Hexagonal SrSiTeO6 from first principles

This crystal was built from BaGeTeO6 (P-6c2) by replacing Ge by Si, then replacing Ba by Sr.

r2SCAN: meta-GGA DFT (our DFT code), gave the structure
HSE06: hybrid DFT (our DFT code), at the r2SCAN geometry
PBEsol: plane-wave DFT (our DFT code), relaxed for itself
MACE-MPA-0: machine-learned potential, relaxed for itself

Computing times, on virtual CPUs of a shared AMD EPYC server
Method | k-points | One run
r2SCAN (our DFT code) | 5×5×2 | 47 s on 1 CPU
PBEsol (our DFT code) | 5×5×2 | 27 s on 1 CPU
r2SCAN+D3(BJ)-ATM (our DFT code) | 5×5×2 | 22 s on 1 CPU
mBEEF (VASP) | 5×5×2 | not given
HSE06 (our DFT code) | 3×3×1 | 28 s on 1 CPU
DD-r2SCANH (our DFT code) | 3×3×1 | 51 s on 1 CPU
HSE06+BSE (VASP) | 5×5×2 | not given
MACE-MPA-0 | n/a | under 1 s on 1 CPU
One run is the wall time to compute the 18-atom cell from scratch, at fixed geometry with those k-points, plus any analysis of its bands, orbitals and charges, which differs between methods. One run of DD-r2SCANH (our DFT code) leaves out the run for its permittivity. The time of a method with +BSE in its name includes its semilocal bands and screening, but not the run whose gap it borrows.

Spin-orbit coupling is left out of the properties listed below, though the crystal holds Te.

Property | r2SCAN | HSE06 | PBEsol | MACE-MPA-0
Band gap (eV) | 4.18 | 5.32 | 3.34 | n/a
Formation energy (eV/atom) | −2.308 | n/a | −2.215 | −2.307
Volume per atom (Å³) | 12.83 | n/a | 12.82 | 13.37
Mean static permittivity | 8.3 | n/a | 9.0 | n/a
Bulk modulus (GPa) | n/a | n/a | 116 | 109
Harmonic-mean electron mass (m_e) | 0.554 | n/a | 0.541 | n/a
Harmonic-mean hole mass (m_e) | 2.44 | n/a | 2.46 | n/a

In r2SCAN the gap is indirect; the valence edge is mainly O p; the conduction edge is mainly O p and Te s. The hybrid DD-r2SCANH in our DFT code disagrees on the band gap, giving 7.12 eV. Excitons were added by the Bethe-Salpeter equation (HSE06+BSE, in VASP), on PBEsol bands moved rigidly to the gap of HSE06. In tests, such excitons' binding energies lay up to 35% above those of published calculations. The ions are held still. In a polar crystal their screening weakens the real binding, at times severalfold if it is well under 1 eV. The equation's k-mesh and limited bands can put its refractive index 5% off, or 10% near the absorption edge. HSE06's gap is often 1 to 3 eV too narrow in a wide-gap crystal, and about 1 eV in a thin film, which puts the excitons too low by as much, and an index up to 15% too high. In HSE06+BSE, the lowest direct exciton's binding energy is 1.20 eV and the mean refractive index at 589 nm is 1.87. The binding energy counts from the smallest direct gap, and that exciton is dark or weak.

At 0 K, r2SCAN finds no imaginary vibration at the zone centre.

data_SrSiTeO6
_symmetry_space_group_name_H-M 'P-6c2'
_symmetry_Int_Tables_number 188
_cell_length_a 4.948
_cell_length_b 4.948
_cell_length_c 10.896
_cell_angle_alpha 90
_cell_angle_beta 90
_cell_angle_gamma 120
loop_
_atom_site_label
_atom_site_fract_x
_atom_site_fract_y
_atom_site_fract_z
O1 0.0187 0.3908 0.0956
Si1 0.3333 0.6667 0
Te1 0.6667 0.3333 0
Sr1 0 0 0.25

Sr has 6 O at 2.53 Å; Si has 6 O at 1.80 Å; Te has 6 O at 1.92 Å.